Relaxed structures: LiLa2AuO2Se2

In LiLa2AuO2Se2, every Se atom was replaced by S or Te. Each began in the structure of LiLa2AuO2Se2, and the atoms and the lattice relaxed within its symmetry.

LiLa2AuO2Se2 (P-4m2), relaxed in PBEsol (VASP):
{"group": "P-4m2", "cell": {"a": 4.084, "c": 8.927}, "sites": [["Au", "1b", 0.5, 0.5, 0], ["La", "2g", 0, 0.5, 0.3653], ["Li", "1a", 0, 0, 0], ["O", "1c", 0.5, 0.5, 0.5], ["O", "1d", 0, 0, 0.5], ["Se", "2g", 0, 0.5, 0.8136]]}

LiLa2AuO2Se2 (P-4m2), relaxed in TM (VASP):
{"group": "P-4m2", "cell": {"a": 4.112, "c": 8.916}, "sites": [["Au", "1b", 0.5, 0.5, 0], ["La", "2g", 0, 0.5, 0.3644], ["Li", "1a", 0, 0, 0], ["O", "1c", 0.5, 0.5, 0.5], ["O", "1d", 0, 0, 0.5], ["Se", "2g", 0, 0.5, 0.8134]]}

LiLa2AuO2Se2 (P-4m2), relaxed in PBEsol+D3 (SIESTA):
{"group": "P-4m2", "cell": {"a": 4.055, "c": 8.969}, "sites": [["Au", "1b", 0.5, 0.5, 0], ["La", "2g", 0, 0.5, 0.3642], ["Li", "1a", 0, 0, 0], ["O", "1c", 0.5, 0.5, 0.5], ["O", "1d", 0, 0, 0.5], ["Se", "2g", 0, 0.5, 0.8096]]}

LiLa2AuO2S2 (P-4m2), unstable to distortion according to a learned potential, relaxed in PBEsol (VASP):
{"group": "P-4m2", "cell": {"a": 4.012, "c": 8.625}, "sites": [["Au", "1b", 0.5, 0.5, 0], ["La", "2g", 0, 0.5, 0.3572], ["Li", "1a", 0, 0, 0], ["O", "1c", 0.5, 0.5, 0.5], ["O", "1d", 0, 0, 0.5], ["S", "2g", 0, 0.5, 0.8211]]}

LiLa2AuO2S2 (P-4m2), unstable to distortion according to a learned potential, relaxed in TM (VASP):
{"group": "P-4m2", "cell": {"a": 4.04, "c": 8.636}, "sites": [["Au", "1b", 0.5, 0.5, 0], ["La", "2g", 0, 0.5, 0.3566], ["Li", "1a", 0, 0, 0], ["O", "1c", 0.5, 0.5, 0.5], ["O", "1d", 0, 0, 0.5], ["S", "2g", 0, 0.5, 0.8201]]}

LiLa2AuO2S2 (P-4m2), unstable to distortion according to a learned potential, relaxed in HSE06 (VASP):
{"group": "P-4m2", "cell": {"a": 4.041, "c": 8.802}, "sites": [["Au", "1b", 0.5, 0.5, 0], ["La", "2g", 0, 0.5, 0.3606], ["Li", "1a", 0, 0, 0], ["O", "1c", 0.5, 0.5, 0.5], ["O", "1d", 0, 0, 0.5], ["S", "2g", 0, 0.5, 0.8227]]}

LiLa2AuO2S2 (P-4m2), unstable to distortion according to a learned potential, relaxed in PBEsol+D3 (SIESTA):
{"group": "P-4m2", "cell": {"a": 3.983, "c": 8.653}, "sites": [["Au", "1b", 0.5, 0.5, 0], ["La", "2g", 0, 0.5, 0.3559], ["Li", "1a", 0, 0, 0], ["O", "1c", 0.5, 0.5, 0.5], ["O", "1d", 0, 0, 0.5], ["S", "2g", 0, 0.5, 0.817]]}

LiLa2AuO2Te2 (P-4m2), relaxed in PBEsol (VASP):
{"group": "P-4m2", "cell": {"a": 4.195, "c": 9.492}, "sites": [["Au", "1b", 0.5, 0.5, 0], ["La", "2g", 0, 0.5, 0.3788], ["Li", "1a", 0, 0, 0], ["O", "1c", 0.5, 0.5, 0.5], ["O", "1d", 0, 0, 0.5], ["Te", "2g", 0, 0.5, 0.8088]]}

LiLa2AuO2Te2 (P-4m2), relaxed in TM (VASP):
{"group": "P-4m2", "cell": {"a": 4.223, "c": 9.458}, "sites": [["Au", "1b", 0.5, 0.5, 0], ["La", "2g", 0, 0.5, 0.3776], ["Li", "1a", 0, 0, 0], ["O", "1c", 0.5, 0.5, 0.5], ["O", "1d", 0, 0, 0.5], ["Te", "2g", 0, 0.5, 0.8092]]}

LiLa2AuO2Te2 (P-4m2), relaxed in HSE06 (VASP):
{"group": "P-4m2", "cell": {"a": 4.221, "c": 9.704}, "sites": [["Au", "1b", 0.5, 0.5, 0], ["La", "2g", 0, 0.5, 0.3815], ["Li", "1a", 0, 0, 0], ["O", "1c", 0.5, 0.5, 0.5], ["O", "1d", 0, 0, 0.5], ["Te", "2g", 0, 0.5, 0.8112]]}

LiLa2AuO2Te2 (P-4m2), held on the lattice of LiLa2AuO2Se2, relaxed in PBEsol (VASP):
{"group": "P-4m2", "cell": {"a": 4.084, "c": 8.927}, "sites": [["Au", "1b", 0.5, 0.5, 0], ["La", "2g", 0, 0.5, 0.37], ["Li", "1a", 0, 0, 0], ["O", "1c", 0.5, 0.5, 0.5], ["O", "1d", 0, 0, 0.5], ["Te", "2g", 0, 0.5, 0.8044]]}

LiLa2AuO2Te2 (P-4m2), held on the lattice of LiLa2AuO2Se2, relaxed in TM (VASP):
{"group": "P-4m2", "cell": {"a": 4.112, "c": 8.916}, "sites": [["Au", "1b", 0.5, 0.5, 0], ["La", "2g", 0, 0.5, 0.3691], ["Li", "1a", 0, 0, 0], ["O", "1c", 0.5, 0.5, 0.5], ["O", "1d", 0, 0, 0.5], ["Te", "2g", 0, 0.5, 0.8052]]}

LiLa2AuO2Te2 (P-4m2), held on the lattice of LiLa2AuO2Se2, relaxed in HSE06 (VASP):
{"group": "P-4m2", "cell": {"a": 4.109, "c": 9.13}, "sites": [["Au", "1b", 0.5, 0.5, 0], ["La", "2g", 0, 0.5, 0.3732], ["Li", "1a", 0, 0, 0], ["O", "1c", 0.5, 0.5, 0.5], ["O", "1d", 0, 0, 0.5], ["Te", "2g", 0, 0.5, 0.8074]]}
